Relaxed structures: ScZn3

The amount of Hf in ScZn3 was varied, by putting it in place of one Sc atom in cells of 24 and 16 atoms. In each cell the atoms and the lattice relaxed.

ScZn3 (P63/mmc), relaxed in PBEsol (VASP):
{"group": "P6_3/mmc", "cell": {"a": 5.806, "c": 4.315}, "sites": [["Sc", "2d", "1/3", "2/3", 0.75], ["Zn", "6h", 0.1585, 0.317, 0.25]]}

Hf substituting for Sc in ScZn3 (P63/mmc), 16.7% Hf, relaxed in PBEsol (VASP):
{"group": "R32", "cell": {"a": 10.042, "c": 12.915}, "sites": [["Hf", "3b", 0, 0, 0.5], ["Sc", "6c", 0, 0, 0.1686], ["Sc", "9d", 0, 0.334, 0], ["Zn", "9d", 0, 0.828, 0], ["Zn", "9e", 0, 0.5083, 0.5], ["Zn", "18f", 0.0003, 0.5082, 0.8334], ["Zn", "18f", 0.0008, 0.8238, 0.6656]]}

Hf substituting for Sc in ScZn3 (P63/mmc), 25% Hf, relaxed in PBEsol (VASP):
{"group": "P-6m2", "cell": {"a": 5.784, "c": 8.625}, "sites": [["Hf", "1a", 0, 0, 0], ["Sc", "1b", 0, 0, 0.5], ["Sc", "2h", "1/3", "2/3", 0.2487], ["Zn", "3j", 0.5087, 0.0175, 0], ["Zn", "3k", 0.5067, 0.0134, 0.5], ["Zn", "6n", 0.3495, 0.1748, 0.2507]]}
